Computed properties of Mn2Ir5Rh5 (Pmma)

Mn2Ir5Rh5 was derived from MnRh5 (Cmmm) by making a 2 + 2 superlattice of Rh and Ir (100) planes.

How was it computed?
We optimised the atoms and lattice with plane-wave PBEsol in GPAW, keeping the symmetry. For comparison we relaxed it with the machine-learned potential MACE-MPA-0.

Computing times, on virtual CPUs of a shared Intel Xeon server
Method | k-points | One run
PBEsol (GPAW) | 8×4×3 | 32 min on 8 CPUs
r2SCAN (VASP) | 8×4×3 | not given
MACE-MPA-0 | n/a | under 1 s on 1 CPU
One run is the wall time to compute the 24-atom cell from scratch, at fixed geometry with those k-points, plus any analysis of its bands, orbitals and charges, which differs between methods.

The formation energy's elemental references include antiferromagnetic fcc Mn. The density of states is a broadened average over interpolated bands, and can be 20% or more from the value at the Fermi level itself. The spins were started parallel, and another order may lie lower.

Where are the atoms?
{"space_group": "Pmma (No. 51)", "abc_angstrom": [11.314, 3.784, 7.561], "angles": [90, 90, 90], "sites": [["Mn", "2e", 0.25, 0, 0.3773], ["Mn", "2e", 0.75, 0, 0.1268], ["Ir", "2f", 0.25, 0.5, 0.6235], ["Rh", "2f", 0.25, 0.5, 0.1266], ["Ir", "4i", 0.0855, 0, 0.6245], ["Rh", "4i", 0.0859, 0, 0.1257], ["Ir", "4j", 0.0851, 0.5, 0.3749], ["Rh", "4j", 0.5855, 0.5, 0.1251]]}

What is known of its stability?
At 0 K, MACE-MPA-0 finds no imaginary vibration in a supercell of 48 atoms.

What does the calculation predict?
Formation energy (eV/atom): PBEsol gives −0.088, MACE-MPA-0 gives −0.109
Spin moment per atom (μB): PBEsol gives 0.31
Volume per atom (Å³): PBEsol gives 13.49, MACE-MPA-0 gives 14.09
Bulk modulus (GPa): MACE-MPA-0 gives 279
Density of states within 0.4 eV of E_F (states/eV per atom): PBEsol gives 1.02

It has no band gap in PBEsol, and the states at the Fermi level are mainly Rh d and Ir d.